Relaxed structures: BaIrRhB2

Films of BaIrRhB2 with (100) faces were cut to different thicknesses. Each has the bulk's composition, and bare surfaces. The in-plane lattice was held at the bulk's, and all atoms relaxed.

BaIrRhB2 (I-4m2), relaxed in r2SCAN+SOC:
{"group": "I-4m2", "cell": {"a": 3.921, "c": 11.456}, "sites": [["B", "4e", 0, 0, 0.3172], ["Ba", "2a", 0, 0, 0], ["Ir", "2d", 0, 0.5, 0.75], ["Rh", "2c", 0, 0.5, 0.25]]}

The (100) surface of BaIrRhB2 (I-4m2), 3.9 Å film, relaxed in r2SCAN:
10
Lattice="3.9246 0 0 0 11.4473 0 0 0 14.9495" pbc="T T F"
B 1.962 2.55 6.243
Rh 0 3.022 6.398
B 1.962 8.843 6.468
Ir 0 8.454 6.739
Ba 1.962 5.749 7.14
Ba 0 0.026 7.809
Ir 1.962 2.73 8.211
B 0 3.119 8.481
Rh 1.962 8.746 8.551
B 0 8.274 8.706

The (100) surface of BaIrRhB2 (I-4m2), 3.9 Å film, relaxed in PBEsol:
10
Lattice="3.899 0 0 0 11.2633 0 0 0 14.9495" pbc="T T F"
B 1.95 2.511 6.237
Rh 0 2.993 6.406
B 1.95 8.705 6.466
Ir 0 8.297 6.738
Ba 1.95 5.653 7.131
Ba 0 0.021 7.818
Ir 1.95 2.665 8.211
B 0 3.073 8.484
Rh 1.95 8.625 8.544
B 0 8.142 8.713

The (100) surface of BaIrRhB2 (I-4m2), 3.9 Å film, relaxed in r2SCAN+SOC:
10
Lattice="3.9211 0 0 0 11.4558 0 0 0 14.9495" pbc="T T F"
B 1.961 2.575 6.241
Rh 0 3.037 6.405
B 1.961 8.821 6.454
Ir 0 8.45 6.738
Ba 1.961 5.756 7.179
Ba 0 0.028 7.771
Ir 1.961 2.723 8.212
B 0 3.093 8.495
Rh 1.961 8.765 8.545
B 0 8.303 8.709

The (100) surface of BaIrRhB2 (I-4m2), 5.8 Å film, relaxed in r2SCAN:
15
Lattice="3.9246 0 0 0 11.4473 0 0 0 16.8989" pbc="T T F"
Ba 1.962 5.804 6.13
B 1.962 8.811 6.215
Ir 0 8.454 6.543
B 1.962 2.349 6.614
Rh 0 2.882 6.636
Ir 1.962 3.265 8.449
B 0 3.908 8.449
B 0 7.93 8.449
Rh 1.962 8.521 8.449
Ba 0 11.353 8.449
B 1.962 2.349 10.285
Rh 0 2.882 10.263
Ir 0 8.454 10.356
B 1.962 8.811 10.684
Ba 1.962 5.804 10.769

The (100) surface of BaIrRhB2 (I-4m2), 5.8 Å film, relaxed in PBEsol:
15
Lattice="3.899 0 0 0 11.2633 0 0 0 16.8989" pbc="T T F"
Ba 1.95 5.708 6.165
B 1.95 8.72 6.249
B 1.95 2.3 6.607
Rh 0 2.844 6.639
Ir 0 8.321 6.557
Ir 1.95 3.202 8.449
B 0 3.876 8.449
B 0 7.718 8.449
Rh 1.95 8.356 8.449
Ba 0 11.169 8.449
B 1.95 2.3 10.292
Rh 0 2.844 10.26
Ir 0 8.321 10.342
Ba 1.95 5.708 10.734
B 1.95 8.72 10.65

The (100) surface of BaIrRhB2 (I-4m2), 5.8 Å film, relaxed in r2SCAN+SOC:
15
Lattice="3.9211 0 0 0 11.4558 0 0 0 16.8989" pbc="T T F"
Ba 1.961 5.804 6.135
B 1.961 8.817 6.224
Ir 0 8.458 6.544
B 1.961 2.353 6.609
Rh 0 2.884 6.637
Ir 1.961 3.265 8.449
B 0 3.911 8.449
B 0 7.933 8.449
Rh 1.961 8.536 8.449
Ba 0 11.372 8.449
B 1.961 2.353 10.29
Rh 0 2.884 10.262
Ir 0 8.458 10.355
B 1.961 8.817 10.675
Ba 1.961 5.804 10.764

The (100) surface of BaIrRhB2 (I-4m2), 7.8 Å film, relaxed in r2SCAN:
20
Lattice="3.9246 0 0 0 11.4473 0 0 0 18.8484" pbc="T T F"
Ba 1.962 5.827 6.169
B 1.962 2.49 6.37
B 1.962 8.797 6.433
Rh 0 2.984 6.453
Ir 0 8.425 6.794
Ba 0 11.414 7.935
Ir 1.962 3.102 8.318
B 0 3.731 8.374
B 0 7.793 8.683
Rh 1.962 8.397 8.669
B 1.962 2.069 10.165
Rh 0 2.673 10.18
Ir 0 8.826 10.531
B 1.962 9.455 10.474
Ba 1.962 5.69 10.913
Ir 1.962 2.702 12.054
B 0 3.073 12.416
Rh 1.962 8.708 12.396
B 0 8.213 12.479
Ba 0 0.104 12.679

The (100) surface of BaIrRhB2 (I-4m2), 7.8 Å film, relaxed in PBEsol:
20
Lattice="3.899 0 0 0 11.2633 0 0 0 18.8484" pbc="T T F"
Ba 1.95 5.72 6.238
B 1.95 2.426 6.417
Rh 0 2.951 6.5
B 1.95 8.702 6.452
Ir 0 8.292 6.784
Ba 0 11.242 7.995
Ir 1.95 3.036 8.363
B 0 3.718 8.417
Rh 1.95 8.266 8.638
B 0 7.596 8.666
B 1.95 1.964 10.183
Rh 0 2.634 10.211
B 1.95 9.35 10.431
Ir 0 8.667 10.486
Ba 1.95 5.61 10.854
Ir 1.95 2.661 12.065
Rh 1.95 8.582 12.348
B 0 3.071 12.397
B 0 8.058 12.431
Ba 0 0.088 12.61

The (100) surface of BaIrRhB2 (I-4m2), 7.8 Å film, relaxed in r2SCAN+SOC:
20
Lattice="3.9211 0 0 0 11.4558 0 0 0 18.8484" pbc="T T F"
Ba 1.961 5.826 6.174
B 1.961 2.484 6.377
B 1.961 8.803 6.428
Rh 0 2.986 6.459
Ir 0 8.426 6.789
Ba 0 11.426 7.941
Ir 1.961 3.102 8.324
B 0 3.742 8.377
B 0 7.797 8.681
Rh 1.961 8.415 8.661
B 1.961 2.069 10.167
Rh 0 2.687 10.187
Ir 0 8.83 10.525
B 1.961 9.47 10.471
Ba 1.961 5.698 10.907
Ir 1.961 2.698 12.059
B 0 3.075 12.42
Rh 1.961 8.714 12.389
B 0 8.212 12.472
Ba 0 0.098 12.674
